Relaxed structures: Au2S

In Au2S, one S atom in 8 was replaced by P or Bi. All runs used one cell of 24 atoms, in which the atoms and the lattice relaxed.

Au2S (Pn-3m), relaxed in PBE (VASP):
{"group": "Pn-3m", "origin": 2, "cell": {"a": 5.325}, "sites": [["Au", "4c", 0, 0, 0.5], ["S", "2a", 0.25, 0.25, 0.25]]}

P substituting for S in Au2S (Pn-3m), 1 in 8, relaxed in PBE (VASP):
{"group": "I-43m", "cell": {"a": 10.664}, "sites": [["Au", "8c", 0.1237, 0.1237, 0.8763], ["Au", "24g", 0.1231, 0.1231, 0.3719], ["P", "2a", 0, 0, 0], ["S", "6b", 0, 0, 0.5], ["S", "8c", 0.2482, 0.2482, 0.2482]]}

Bi substituting for S in Au2S (Pn-3m), 1 in 8, spin-polarized, relaxed in PBE (VASP):
{"group": "I-43m", "cell": {"a": 10.857}, "sites": [["Au", "8c", 0.1418, 0.1418, 0.8582], ["Au", "24g", 0.1154, 0.1154, 0.3641], ["Bi", "2a", 0, 0, 0], ["S", "6b", 0, 0, 0.5], ["S", "8c", 0.233, 0.233, 0.233]]}
